Relaxed structures: Y2Sc4InN7

One point defect at a time was put into Y2Sc4InN7: Sc vacancy (site 2 of 2); Y vacancy. The perfect cell has 42 atoms. Its lattice was held, and the atoms relaxed.

Y2Sc4InN7 (R-3m), relaxed in r2SCAN+D3(BJ):
{"group": "R-3m", "cell": {"a": 3.278, "c": 55.667}, "sites": [["In", "3a", 0, 0, 0], ["N", "3b", 0, 0, 0.5], ["N", "6c", 0, 0, 0.075], ["N", "6c", 0, 0, 0.2125], ["N", "6c", 0, 0, 0.3574], ["Sc", "6c", 0, 0, 0.1438], ["Sc", "6c", 0, 0, 0.4313], ["Y", "6c", 0, 0, 0.2843]]}

A neutral Sc vacancy (site 2 of 2) in Y2Sc4InN7 (R-3m), 42-atom cell, spin-polarized, relaxed in r2SCAN:
41
Lattice="4.9351 -2.8493 0 4.9351 2.8493 0 1.645 0.9498 18.6275" pbc="T T T"
N 4.935 -0.949 1.355
N 3.291 1.9 1.355
N 6.579 1.899 1.354
Y 1.645 0.95 2.752
Y 4.935 0.95 2.768
Y 8.225 0.95 2.752
N 3.291 0.001 4.192
N 6.579 0.001 4.192
N 4.935 2.848 4.192
Sc 4.936 -0.972 5.512
Sc 8.206 -0.938 5.512
Sc 6.6 1.911 5.513
N 8.226 0.95 6.704
N 1.645 0.95 6.704
N 4.936 0.95 6.774
Sc 3.339 0.028 8.113
Sc 6.533 0.028 8.112
Sc 4.936 2.794 8.112
N 4.936 -1.108 9.223
N 8.088 -0.87 9.223
N 6.718 1.979 9.223
Sc 1.645 0.95 10.59
Sc 8.225 0.95 10.59
N 6.718 -0.08 11.95
N 9.87 0.159 11.95
N 3.152 -0.08 11.95
Sc 4.935 -0.9 13.079
Sc 3.333 1.875 13.079
Sc 6.536 1.874 13.078
N 4.934 0.949 14.404
N 1.644 0.95 14.473
N 8.225 0.949 14.473
Y 3.28 -0.006 15.852
Y 6.59 -0.006 15.852
Y 9.87 0.012 15.852
N 4.935 -0.947 17.283
N 3.292 1.898 17.283
N 6.577 1.898 17.282
In 4.936 0.95 18.621
In 8.224 0.95 18.622
In 6.58 3.798 18.622

A neutral Sc vacancy (site 2 of 2) in Y2Sc4InN7 (R-3m), 42-atom cell, spin-polarized, relaxed in PBEsol (doubtful):
41
Lattice="4.9063 -2.8326 0 4.9063 2.8326 0 1.6354 0.9442 18.4821" pbc="T T T"
N 4.907 -0.944 1.351
N 3.271 1.889 1.351
N 6.541 1.888 1.351
Y 1.636 0.944 2.738
Y 8.177 0.944 2.738
Y 4.907 0.944 2.752
N 3.273 0.001 4.163
N 6.541 0.001 4.163
N 4.907 2.831 4.163
Sc 4.907 -0.964 5.475
Sc 8.16 -0.934 5.475
Sc 6.56 1.899 5.475
N 6.542 -1.888 6.653
N 4.908 0.945 6.718
N 8.178 0.944 6.653
Sc 3.321 0.029 8.053
Sc 6.494 0.029 8.051
Sc 4.907 2.777 8.051
N 4.907 -1.109 9.153
N 8.035 -0.861 9.153
N 6.686 1.972 9.153
Sc 1.636 0.944 10.507
Sc 8.177 0.945 10.507
N 3.126 -0.083 11.858
N 6.684 -0.083 11.857
N 9.812 0.165 11.857
Sc 4.906 -0.893 12.971
Sc 3.315 1.862 12.971
Sc 6.496 1.862 12.97
N 4.905 0.943 14.293
N 6.54 -1.888 14.352
N 8.177 0.943 14.352
Y 3.262 -0.005 15.722
Y 6.548 -0.005 15.722
Y 9.812 0.008 15.722
N 4.906 -0.942 17.137
N 3.272 1.887 17.137
N 6.539 1.887 17.136
In 4.907 0.945 18.478
In 8.176 0.945 18.478
In 6.541 3.776 18.478

A neutral Sc vacancy (site 2 of 2) in Y2Sc4InN7 (R-3m), 42-atom cell, spin-polarized, relaxed in r2SCAN+D3(BJ):
41
Lattice="4.917 -2.8388 0 4.917 2.8388 0 1.639 0.9463 18.5558" pbc="T T T"
N 4.917 -0.946 1.349
N 3.278 1.893 1.349
N 6.555 1.892 1.348
Y 1.639 0.946 2.744
Y 8.195 0.946 2.744
Y 4.917 0.946 2.758
N 3.279 0.001 4.18
N 6.554 0.001 4.18
N 4.917 2.837 4.18
Sc 4.917 -0.969 5.494
Sc 8.176 -0.935 5.494
Sc 6.575 1.904 5.494
N 1.639 0.946 6.685
N 4.917 0.946 6.749
N 8.195 0.946 6.685
Sc 3.326 0.028 8.083
Sc 6.508 0.028 8.082
Sc 4.917 2.783 8.082
N 4.917 -1.099 9.192
N 8.063 -0.87 9.192
N 6.688 1.969 9.192
Sc 6.555 -1.892 10.549
Sc 8.195 0.946 10.549
N 3.146 -0.076 11.899
N 6.688 -0.076 11.899
N 9.834 0.153 11.899
Sc 4.918 -0.896 13.026
Sc 3.322 1.868 13.026
Sc 6.512 1.867 13.025
N 4.917 0.946 14.345
N 1.639 0.947 14.411
N 8.195 0.946 14.411
Y 3.268 -0.006 15.789
Y 6.566 -0.006 15.789
Y 9.834 0.012 15.789
N 4.917 -0.943 17.216
N 3.28 1.891 17.216
N 6.553 1.891 17.215
In 4.918 0.947 18.549
In 1.639 0.945 18.551
In 8.194 0.947 18.551

A neutral Y vacancy in Y2Sc4InN7 (R-3m), 42-atom cell, spin-polarized, relaxed in r2SCAN:
41
Lattice="4.9351 -2.8493 0 4.9351 2.8493 0 1.645 0.9498 18.6275" pbc="T T T"
In 3.322 0.019 0.015
In 6.545 0.022 0.013
In 4.936 2.808 0.013
N 6.669 1.951 1.249
N 4.94 -1.054 1.25
N 8.137 -0.894 1.25
Y 1.645 0.948 2.804
Y 8.224 0.951 2.804
N 3.167 -0.071 4.311
N 6.703 -0.071 4.311
N 9.87 0.142 4.311
Sc 4.935 -0.9 5.42
Sc 3.334 1.875 5.42
Sc 6.537 1.875 5.421
N 1.645 0.949 6.839
N 4.935 0.95 6.787
N 8.225 0.95 6.839
Sc 3.278 -0.007 8.004
Sc 6.592 -0.007 8.004
Sc 9.87 0.014 8.004
N 4.935 -0.947 9.341
N 3.292 1.898 9.341
N 6.578 1.898 9.341
Sc 1.645 0.949 10.577
Sc 4.935 0.95 10.57
Sc 8.225 0.95 10.577
N 3.289 -0.001 11.873
N 6.581 -0.001 11.873
N 9.87 0.001 11.873
Sc 4.935 -0.949 13.138
Sc 3.29 1.899 13.138
Sc 6.579 1.899 13.141
N 1.645 0.948 14.421
N 4.936 0.951 14.419
N 8.224 0.95 14.421
Y 3.296 0.004 15.875
Y 6.58 -0.007 15.877
Y 9.864 0.003 15.877
N 4.935 -0.951 17.224
N 8.224 -0.949 17.224
N 6.581 1.9 17.301

A neutral Y vacancy in Y2Sc4InN7 (R-3m), 42-atom cell, spin-polarized, relaxed in PBEsol:
41
Lattice="4.9063 -2.8326 0 4.9063 2.8326 0 1.6354 0.9442 18.4821" pbc="T T T"
In 3.305 0.02 0.029
In 6.507 0.02 0.03
In 4.907 2.792 0.03
N 4.906 -1.043 1.257
N 8.092 -0.895 1.257
N 6.628 1.938 1.258
Y 1.636 0.944 2.766
Y 8.177 0.944 2.766
N 3.149 -0.07 4.283
N 6.664 -0.07 4.283
N 9.813 0.141 4.283
Sc 4.906 -0.895 5.382
Sc 3.314 1.864 5.382
Sc 6.499 1.864 5.382
N 4.906 0.944 6.733
N 1.635 0.944 6.781
N 8.177 0.944 6.781
Sc 3.259 -0.007 7.943
Sc 6.553 -0.007 7.943
Sc 9.812 0.013 7.943
N 4.907 -0.941 9.263
N 3.273 1.887 9.263
N 6.539 1.887 9.263
Sc 1.635 0.944 10.493
Sc 4.906 0.944 10.486
Sc 8.177 0.944 10.493
N 3.27 -0.001 11.775
N 6.543 -0.001 11.775
N 9.813 0.001 11.775
Sc 4.906 -0.944 13.034
Sc 3.271 1.888 13.034
Sc 6.541 1.888 13.036
N 1.635 0.943 14.299
N 4.908 0.945 14.299
N 8.176 0.945 14.299
Y 3.276 0.003 15.755
Y 6.542 -0.006 15.756
Y 9.808 0.003 15.756
N 4.906 -0.944 17.079
N 3.27 1.888 17.079
N 6.542 1.889 17.153

A neutral Y vacancy in Y2Sc4InN7 (R-3m), 42-atom cell, spin-polarized, relaxed in r2SCAN+D3(BJ):
41
Lattice="4.917 -2.8388 0 4.917 2.8388 0 1.639 0.9463 18.5558" pbc="T T T"
In 3.312 0.019 0.016
In 6.522 0.02 0.016
In 4.917 2.799 0.016
N 4.918 -1.041 1.25
N 8.114 -0.898 1.25
N 6.638 1.94 1.25
Y 1.639 0.946 2.791
Y 8.195 0.947 2.791
N 3.16 -0.068 4.294
N 6.674 -0.068 4.294
N 9.834 0.136 4.294
Sc 4.917 -0.896 5.4
Sc 3.321 1.867 5.4
Sc 6.513 1.868 5.401
N 1.639 0.946 6.81
N 4.917 0.946 6.762
N 8.195 0.946 6.81
Sc 3.267 -0.007 7.974
Sc 6.567 -0.007 7.974
Sc 9.834 0.013 7.974
N 4.917 -0.944 9.303
N 3.28 1.891 9.303
N 6.554 1.891 9.303
Sc 1.639 0.946 10.535
Sc 4.917 0.946 10.529
Sc 8.195 0.946 10.535
N 3.277 0 11.825
N 6.557 -0.001 11.825
N 9.834 0.001 11.825
Sc 4.917 -0.946 13.086
Sc 3.278 1.892 13.086
Sc 6.555 1.892 13.088
N 1.639 0.945 14.363
N 4.918 0.947 14.362
N 8.193 0.947 14.363
Y 3.283 0.003 15.814
Y 6.556 -0.006 15.815
Y 9.828 0.003 15.815
N 4.917 -0.946 17.164
N 3.278 1.892 17.164
N 6.556 1.893 17.23
